Relaxed structures: Nb5Ru3

One point defect at a time was put into Nb5Ru3: Nb vacancy (site 3 of 3); Ru vacancy (site 2 of 2). The perfect cell has 32 atoms. Its lattice was held, and the atoms relaxed.

Nb5Ru3 (P4/mmm), relaxed in PBEsol:
{"group": "P4/mmm", "cell": {"a": 3.164, "c": 12.787}, "sites": [["Nb", "1a", 0, 0, 0], ["Nb", "2g", 0, 0, 0.2446], ["Nb", "2h", 0.5, 0.5, 0.3774], ["Ru", "1b", 0, 0, 0.5], ["Ru", "2h", 0.5, 0.5, 0.1246]]}

A neutral Nb vacancy (site 3 of 3) in Nb5Ru3 (P4/mmm), 32-atom cell, relaxed in r2SCAN:
{"group": "I4mm", "cell": {"a": 6.364, "c": 25.841}, "sites": [["Nb", "2a", 0, 0, 0.058], ["Nb", "2a", 0, 0, 0.5556], ["Nb", "2a", 0, 0, 0.9377], ["Nb", "4b", 0, 0.5, 0.0602], ["Nb", "4b", 0, 0.5, 0.4388], ["Nb", "8c", 0.2432, 0.2432, 0.3743], ["Nb", "8c", 0.2493, 0.2493, 0.6275], ["Nb", "8c", 0.2496, 0.2496, 0.251], ["Ru", "2a", 0, 0, 0.1867], ["Ru", "2a", 0, 0, 0.3121], ["Ru", "2a", 0, 0, 0.688], ["Ru", "2a", 0, 0, 0.8125], ["Ru", "4b", 0, 0.5, 0.189], ["Ru", "4b", 0, 0.5, 0.3122], ["Ru", "8c", 0.2496, 0.2496, 0.9997]]}

A neutral Nb vacancy (site 3 of 3) in Nb5Ru3 (P4/mmm), 32-atom cell, relaxed in PBEsol:
{"group": "I4mm", "cell": {"a": 6.329, "c": 25.574}, "sites": [["Nb", "2a", 0, 0, 0.0578], ["Nb", "2a", 0, 0, 0.5561], ["Nb", "2a", 0, 0, 0.9379], ["Nb", "4b", 0, 0.5, 0.0602], ["Nb", "4b", 0, 0.5, 0.4387], ["Nb", "8c", 0.2436, 0.2436, 0.3744], ["Nb", "8c", 0.2493, 0.2493, 0.6274], ["Nb", "8c", 0.2496, 0.2496, 0.2509], ["Ru", "2a", 0, 0, 0.1862], ["Ru", "2a", 0, 0, 0.3124], ["Ru", "2a", 0, 0, 0.688], ["Ru", "2a", 0, 0, 0.8136], ["Ru", "4b", 0, 0.5, 0.1884], ["Ru", "4b", 0, 0.5, 0.313], ["Ru", "8c", 0.2485, 0.2485, 0.4994]]}

A neutral Ru vacancy (site 2 of 2) in Nb5Ru3 (P4/mmm), 32-atom cell, relaxed in r2SCAN:
{"group": "I4mm", "cell": {"a": 6.364, "c": 25.841}, "sites": [["Nb", "2a", 0, 0, 0.0604], ["Nb", "2a", 0, 0, 0.4404], ["Nb", "2a", 0, 0, 0.5622], ["Nb", "2a", 0, 0, 0.9364], ["Nb", "4b", 0, 0.5, 0.0608], ["Nb", "4b", 0, 0.5, 0.4377], ["Nb", "8c", 0.2427, 0.2427, 0.2518], ["Nb", "8c", 0.2453, 0.2453, 0.3701], ["Nb", "8c", 0.2496, 0.2496, 0.1287], ["Ru", "2a", 0, 0, 0.1879], ["Ru", "2a", 0, 0, 0.6906], ["Ru", "2a", 0, 0, 0.8107], ["Ru", "4b", 0, 0.5, 0.188], ["Ru", "4b", 0, 0.5, 0.3115], ["Ru", "8c", 0.2497, 0.2497, 0.0001]]}

A neutral Ru vacancy (site 2 of 2) in Nb5Ru3 (P4/mmm), 32-atom cell, relaxed in PBEsol:
{"group": "I4mm", "cell": {"a": 6.329, "c": 25.574}, "sites": [["Nb", "2a", 0, 0, 0.0604], ["Nb", "2a", 0, 0, 0.4406], ["Nb", "2a", 0, 0, 0.5623], ["Nb", "2a", 0, 0, 0.9362], ["Nb", "4b", 0, 0.5, 0.0609], ["Nb", "4b", 0, 0.5, 0.4376], ["Nb", "8c", 0.2427, 0.2427, 0.2518], ["Nb", "8c", 0.2453, 0.2453, 0.3702], ["Nb", "8c", 0.2496, 0.2496, 0.1286], ["Ru", "2a", 0, 0, 0.1876], ["Ru", "2a", 0, 0, 0.691], ["Ru", "2a", 0, 0, 0.8109], ["Ru", "4b", 0, 0.5, 0.1878], ["Ru", "4b", 0, 0.5, 0.3117], ["Ru", "8c", 0.2494, 0.2494, 0]]}
